CdPb6Se2Te5 (R3m)

CdPb6Se2Te5 was modelled from CdHg6Se2Te5 (R3m; itself made from HgTe by substitution) by replacing Hg by Pb.

Method
The geometry is from PBE (VASP, 450 eV cutoff) under symmetry constraints. Values from the machine-learned potential MACE-MPA-0 follow a separate relaxation.

Computing times, on virtual CPUs of a shared server
Method | k-points | One run
PBE (VASP) | 6×6×6 | 4 min on 8 CPUs
MACE-MPA-0 | n/a | under 1 s on 1 CPU
One run is the wall time to compute the 14-atom cell from scratch, at fixed geometry with those k-points, plus any analysis of its bands, orbitals and charges, which differs between methods.

The cell's proportions changed by 27% as it relaxed. A machine-learned potential finds that this structure, once disturbed, distorts and gains at least 117 meV per atom. Spin-orbit coupling is left out of the properties listed below, though the crystal holds Pb and Te. In PBE, the conduction edge lies off the points of symmetry and was only roughly located, which at times puts the electron mass 10% or more off. In PBE, the valence edge lies off the points of symmetry and was only roughly located, which at times puts the hole mass 10% or more off.

Structure
The crystal is trigonal (R3m). Its primitive cell in extended XYZ format, in Å:
14
Lattice="2.2992 3.9823 0 -2.2992 3.9823 0 0 -2.6549 33.1779" pbc="T T T"
Se 0 5.31 29.868
Se 0 2.655 20.31
Cd 0 5.31 4.529
Te 0 0 25.178
Te 0 5.31 15.62
Te 0 0 10.579
Te 0 2.655 5.478
Te 0 5.31 1.549
Pb 0 5.31 33.161
Pb 0 0 28.603
Pb 0 2.655 23.589
Pb 0 5.31 19.047
Pb 0 0 14.036
Pb 0 2.655 8.992

Cd has 4 Te at 2.82 to 2.98 Å.

Stability
At 0 K, MACE-MPA-0 finds a vibration that is very soft or unstable.

Properties
Property | PBE | MACE-MPA-0
Band gap (eV) | 0.75 | n/a
Formation energy (eV/atom) | −0.315 | −0.323
Volume per atom (Å³) | 43.40 | 43.46
Harmonic-mean electron mass (m_e) | 0.637 | n/a
Harmonic-mean hole mass (m_e) | 0.80 | n/a

In PBE the gap is indirect; the valence edge is mainly Te p; the conduction edge is mainly Pb p. Local-orbital LDA in the program CP2K disagrees on the band gap, giving 0.22 eV.